Crystal record: Dy3Mn2C6 (P63/m)

The starting structure is that of Gd3Mn2C6 (P63/m), with Gd replaced by Dy.

VASP relaxed the atoms and the lattice in PBE, with PBE PAW potentials (C, Mn_pv, Dy_3), a 520 eV cutoff, Gaussian smearing of 0.1 eV and 4×4×5 k-points along the computed cell's own vectors. The spins are collinear and spin–orbit coupling is left out, so no moment has an orbital part. An atom's moment is the part within a sphere round it, so the atoms' moments needn't add up to the cell's. In a test, such moments on V to Ni lay typically 0.2 to 0.4 μB from measured ordered moments. In a test, a search of spin orders like the one below ended with antiparallel spins for three in four known antiferromagnets, and with parallel ones for seven in eight ferromagnets.

Computing times, on virtual CPUs of a shared Intel Xeon server
Method | k-points | Work | Runs | Total CPU time
PBE (VASP) | 4×4×5 | 1 cell of 22 atoms, relaxed | 5 | 78 min
A total includes any relaxation, mostly from another method's geometry, and further runs for band edges, spin states, other properties or references, whose cells and meshes can differ.

The 4f electrons of Dy are frozen in the core, as in Dy³⁺, so no computed moment includes theirs. By Hund's rules the free ion has 10 μB, from spin and orbit together, and a crystal's field can lower that. The PBE formation energy is against the pure elements, each relaxed by the same method, and has no fitted corrections. In a test on known compounds, such values lay typically 0.05 eV per atom from measured enthalpies, and over 0.18 in one case of ten. It doesn't show whether the crystal is stable against other compounds.

Net spin moment of the 22-atom cell, without the 4f electrons of Dy: PBE gives 4.68 μB
Formation energy: PBE gives −0.288 eV/atom
Volume: PBE gives 12.81 Å³ per atom

In PBE the state given has parallel spins, and no gap or one of under 0.1 eV. Its spins started with sizes of 4 μB on Mn. The crystal was first relaxed from a start with parallel spins, and two other patterns of signs were then tried at that geometry. The first state is the one given. The nearest other had antiparallel spins that cancel, and lay 26 meV per atom of Mn above it. An order that wasn't tried may lie lower. The relaxation kept the symmetry of the atoms and their starting spins. Any distortions of under 0.02 Å were then averaged out.

The crystal is hexagonal, P63/m (No. 176), with a = 8.094 Å, c = 4.966 Å. These and the sites are of the conventional cell, and the computed one has 22 atoms.

Element | Site | Position | Spin moment in PBE, without the 4f electrons of Dy (μB)
C | 6h | 0.0347, 0.2268, 1/4 | −0.04
C | 6h | 0.1353, 0.4216, 1/4 | −0.02
Mn | 2b | 0, 0, 0 | 1.85
Mn | 2c | 1/3, 2/3, 1/4 | 0.84
Dy | 6h | 0.3787, 0.3151, 1/4 | −0.04